Tetragonal Co2NiRuSi8 from first principles

This crystal was built from NiSi2 (Fm-3m) by replacing 25% of the Ni by Ru in an ordered pattern, then replacing 66.7% of the Ni by Co in an ordered pattern.

Structure relaxed by PBE in the program VASP. Relaxed separately: the machine-learned potential PET-OMat-S.

Computing times, on virtual CPUs of a shared server
Method | k-points | One run
PBE (VASP) | 5×5×5 | 1.8 min on 1 CPU
PET-OMat-S | n/a | under 1 s on 1 CPU
One run is the wall time to compute the 12-atom cell from scratch, at fixed geometry with those k-points, plus any analysis of its bands, orbitals and charges, which differs between methods.

The density of states is a broadened average over interpolated bands, and can be 20% or more from the value at the Fermi level itself. The properties listed below are for a state with no moment on Co or Ni.

Method | Formation energy (eV/atom) | Volume per atom (Å³) | Bulk modulus (GPa) | Density of states within 0.4 eV of E_F (states/eV per atom)
PBE | −0.398 | 13.52 | n/a | 0.40
PET-OMat-S | −0.391 | 13.62 | 162 | n/a

It has no band gap in PBE. The tight-binding model GFN1-xTB disagrees on the volume per atom, giving 14.72 Å³.

At 0 K, PET-OMat-S finds no imaginary vibration at the zone centre. Its PBE energy of mixing from Ni3RuSi8 and Co3RuSi8 in the Pm-3m structure is −7 meV/atom.

The crystal is tetragonal (P4/mmm). Its primitive cell in extended XYZ format, in Å:
12
Lattice="3.1892 -2.2551 3.906 3.1293 4.4255 0 -3.1293 2.2127 3.8326" pbc="T T T"
Si -0.703 2.188 3.875
Si 2.357 3.281 5.744
Si 2.367 3.274 1.995
Si 2.357 0.024 3.863
Si 3.893 2.195 3.863
Si 0.832 1.102 1.995
Si 0.822 1.109 5.744
Si 0.832 4.359 3.875
Ru 0 0 0
Co 3.159 1.085 1.953
Co 0.03 -0.021 3.869
Ni 0 3.319 1.916